Crystal record: RbLi2PBr6 (R-3)

This crystal was modelled from RbLi2SbBr6 (R-3) by replacing Sb by P.

Method
Structure relaxed by r2SCAN in our DFT code. Also run on that structure: the hybrid HSE06 (our DFT code). Relaxed separately: PBEsol (our DFT code) and the machine-learned potential PET-OMAD-S.

Computing times, on virtual CPUs of a shared AMD EPYC server
Method | k-points | One run
r2SCAN (our DFT code) | 4×4×4 | 27 s on 1 CPU
PBEsol (our DFT code) | 4×4×4 | 20 s on 1 CPU
SCAN (GPAW) | 4×4×4 | not given
SCAN+rVV10 (VASP) | 4×4×4 | not given
HSE06 (our DFT code) | 3×3×3 | 45 s on 1 CPU
PBE0 (our DFT code) | 3×3×3 | 43 s on 1 CPU
PET-OMAD-S | n/a | under 1 s on 1 CPU
One run is the wall time to compute the 10-atom cell from scratch, at fixed geometry with those k-points, plus any analysis of its bands, orbitals and charges, which differs between methods.

The formation energy's elemental references include the Br2 molecule and orthorhombic P.

Properties
Property | Method and value
Band gap (eV) | r2SCAN gives 3.12, HSE06 gives 3.63, PBEsol gives 2.83
Formation energy (eV/atom) | r2SCAN gives −1.306, PBEsol gives −1.224, PET-OMAD-S gives −1.206
Volume per atom (Å³) | r2SCAN gives 31.69, PBEsol gives 30.52, PET-OMAD-S gives 30.58
Mean static permittivity | r2SCAN gives 15.5, PBEsol gives 11.9
Bulk modulus (GPa) | PBEsol gives 14, PET-OMAD-S gives 14
Harmonic-mean electron mass (m_e) | PBEsol gives 0.770
Harmonic-mean hole mass (m_e) | r2SCAN gives 2.91
Long-wavelength refractive index | r2SCAN gives 1.84, PBEsol gives 1.92
Shear modulus (GPa) | PBEsol gives 8, PET-OMAD-S gives 7

In r2SCAN the valence edge is mainly Br p; the conduction edge is mainly P p and Br p. LDA in the program GPAW disagrees on the harmonic-mean hole mass, giving 2.02 m_e.

Stability
At 0 K, r2SCAN finds no imaginary vibration at the zone centre.

Structure
Trigonal, R-3 (No. 148, hexagonal axes), with a = 6.696 Å, c = 24.480 Å
Li 6c (0, 0, 0.1689)
Br 18f (0.0180, 0.3484, 0.2273)
Rb 3a (0, 0, 0)
P 3b (0, 0, 1/2)

Rb has 6 Br at 3.47 Å; Li has 6 Br at 2.69 to 2.77 Å; P has 6 Br at 2.59 Å.